Relaxed structures: HfZrO4

Films of HfZrO4 with (001) faces were cut to different thicknesses. Each has the bulk's composition, and bare surfaces. Indices refer to the conventional cell of the ordered crystal (P21). The in-plane lattice was held at the bulk's, and all atoms relaxed.

The (001) surface of HfZrO4 (P21), 5.2 Å film, relaxed in PBEsol (GPAW):
12
Lattice="5.0321 0 0 0 5.0525 0 0 0 17.8949" pbc="T T F"
Zr 3.646 1.219 6.835
O 4.45 4.508 6.805
O 2.3 2.509 7.598
O 2.304 0.098 7.783
O 4.727 1.937 8.263
Hf 3.594 3.815 8.656
Hf 1.439 1.289 9.239
O 0.306 4.463 9.632
O 2.729 2.624 10.112
O 2.733 5.036 10.297
O 0.583 1.982 11.089
Zr 1.387 3.745 11.06

The (001) surface of HfZrO4 (P21), 15.7 Å film, relaxed in PBEsol (GPAW):
36
Lattice="5.0321 0 0 0 5.0525 0 0 0 28.3589" pbc="T T F"
Zr 3.615 1.156 6.789
O 4.458 4.472 6.776
O 2.305 2.469 7.593
O 2.368 0.039 7.833
O 4.745 1.941 8.142
Hf 3.677 3.758 8.682
Hf 1.407 1.294 9.154
O 0.335 4.501 9.575
O 2.774 2.551 10.17
O 2.699 0.016 10.36
O 0.367 1.99 10.85
Zr 1.332 3.829 11.375
Zr 3.69 1.3 11.736
O 4.681 4.525 12.252
O 2.313 2.557 12.78
O 2.321 0.03 12.968
O 4.683 2.007 13.481
Hf 3.679 3.823 14.007
Hf 1.354 1.297 14.352
O 0.35 4.534 14.878
O 2.712 2.557 15.391
O 2.72 0.031 15.579
O 0.353 1.999 16.107
Zr 1.344 3.826 16.623
Zr 3.702 1.303 16.984
O 4.667 4.517 17.509
O 2.334 2.543 17.999
O 2.26 0.024 18.189
O 4.698 1.974 18.784
Hf 3.627 3.821 19.205
Hf 1.356 1.232 19.677
O 0.289 4.467 20.217
O 2.666 2.565 20.526
O 2.729 4.996 20.766
O 0.575 1.946 21.583
Zr 1.418 3.682 21.57
